Relaxed structures: Hf2ZrCN2

The Zr and Hf atoms of Hf2ZrCN2 were arranged in different patterns on the sites that they share. All patterns used one cell of 12 atoms with 6 of these sites, and the atoms and the lattice relaxed.

Hf2ZrCN2 (C2), Imm2 order, relaxed in PBE (VASP):
{"group": "C2", "cell": {"a": 5.621, "b": 9.765, "c": 3.251, "beta": 125.33}, "sites": [["C", "2a", 0, 0.501, 0], ["Hf", "2b", 0, 0.6617, 0.5], ["Hf", "2b", 0, 0.9979, 0.5], ["N", "2a", 0, 0.1596, 0], ["N", "2a", 0, 0.8326, 0], ["Zr", "2b", 0, 0.3339, 0.5]]}

Hf2ZrCN2 (C2/m), Immm order, relaxed in PBE (VASP):
{"group": "C2/m", "cell": {"a": 5.617, "b": 9.771, "c": 3.25, "beta": 125.33}, "sites": [["C", "2a", 0, 0, 0], ["Hf", "4h", 0, 0.1642, 0.5], ["N", "4g", 0, 0.3296, 0], ["Zr", "2d", 0, 0.5, 0.5]]}
